Computed properties of Cr2RhN (R3m)

The starting structure is a calculated one from the Alexandria database (agm005125405).

How was it computed?
We optimised the atoms and lattice with plane-wave r2SCAN in our DFT code, keeping the symmetry. We then ran the hybrid HSE06 (our DFT code) on the result. For comparison we relaxed it with PBEsol (our DFT code) and the machine-learned potential MACE-MPA-0.

Computing times, on virtual CPUs of a shared AMD EPYC server
Method | k-points | One run
r2SCAN (our DFT code) | 16×16×16 | 1.8 min on 1 CPU
r2SCAN (VASP) | 16×16×16 | not given
PBEsol (our DFT code) | 16×16×16 | 59 s on 1 CPU
SCAN+rVV10 (VASP) | 16×16×16 | not given
r2SCAN+rVV10 (our DFT code) | 16×16×16 | 77 s on 1 CPU
HSE06 (our DFT code) | 15×15×15 | 73 s on 12 CPUs
HSE06 (VASP) | 9×9×9 | not given
MACE-MPA-0 | n/a | under 1 s on 1 CPU
PBEsol+DMFT (w2dynamics) | 14×14×14 | not given
One run is the wall time to compute the 4-atom cell from scratch, at fixed geometry with those k-points, plus any analysis of its bands, orbitals and charges, which differs between methods. DMFT's k-points and times are for primitive cells, which can have fewer atoms, and one run covers its bands and all the iterations of its loop.

The properties listed below are for a state with no moment on Cr. Bulk Cr2RhN was computed without spin, since parallel spins gain little or nothing in it. At its relaxed geometry under PBEsol, an antiparallel start keeps its moments and ends about 10 meV per magnetic atom lower, which may be the k-mesh's error, so whether it is magnetic is left open. The Fermi velocity is from interpolated bands, which at times puts it 10 to 20% too low. HSE06 tends to make a metal's bands too wide and its moments too large, so a GGA is often nearer to measurement. The density of states is a broadened average over interpolated bands, and can be 20% or more from the value at the Fermi level itself.

Where are the atoms?
The crystal is trigonal (R3m). Its primitive cell in extended XYZ format, in Å:
4
Lattice="-1.3435 -2.327 0 1.3435 -2.327 0 -1.3435 0.7757 6.6161" pbc="T T T"
N 0 -3.103 1.202
Cr 0 -1.551 6.607
Cr 0 -1.551 2.391
Rh -1.343 -0.776 4.44

What does the calculation predict?
Property | r2SCAN | HSE06 | PBEsol | MACE-MPA-0
Formation energy (eV/atom) | −0.189 | n/a | −0.393 | −0.325
Volume per atom (Å³) | 10.34 | n/a | 10.20 | 10.52
Bulk modulus (GPa) | n/a | n/a | 308 | 187
Density of states at E_F (states/eV per atom) | 0.87 | 0.64 | 0.90 | n/a
Shear modulus (GPa) | n/a | n/a | 150 | 99
Debye temperature from elasticity (K) | n/a | n/a | 626 | 509
Highest phonon at Γ (cm⁻¹) | n/a | n/a | 640 | 438
Mean Fermi velocity (10⁵ m/s) | 2.7 | 3.6 | 2.7 | n/a

It has no band gap in r2SCAN, and the states at the Fermi level are mainly Cr d. It has none in HSE06 either. Dynamical mean-field theory (PBEsol+DMFT in w2dynamics; U = 5.7 eV and J = 0.7 eV on Cr d; U = 4.5 eV and J = 0.67 eV on Rh d; a static U of 6 eV on N p) describes the paramagnet at 600 K. Such results depend on U and J, and some true Mott insulators stay metals. The paramagnet is a Fermi liquid. It has a mass enhancement of 1.8 and unscreened d moments of up to 1.0 μB.

What is known of its stability?
At 0 K, PBEsol finds no imaginary vibration at the zone centre.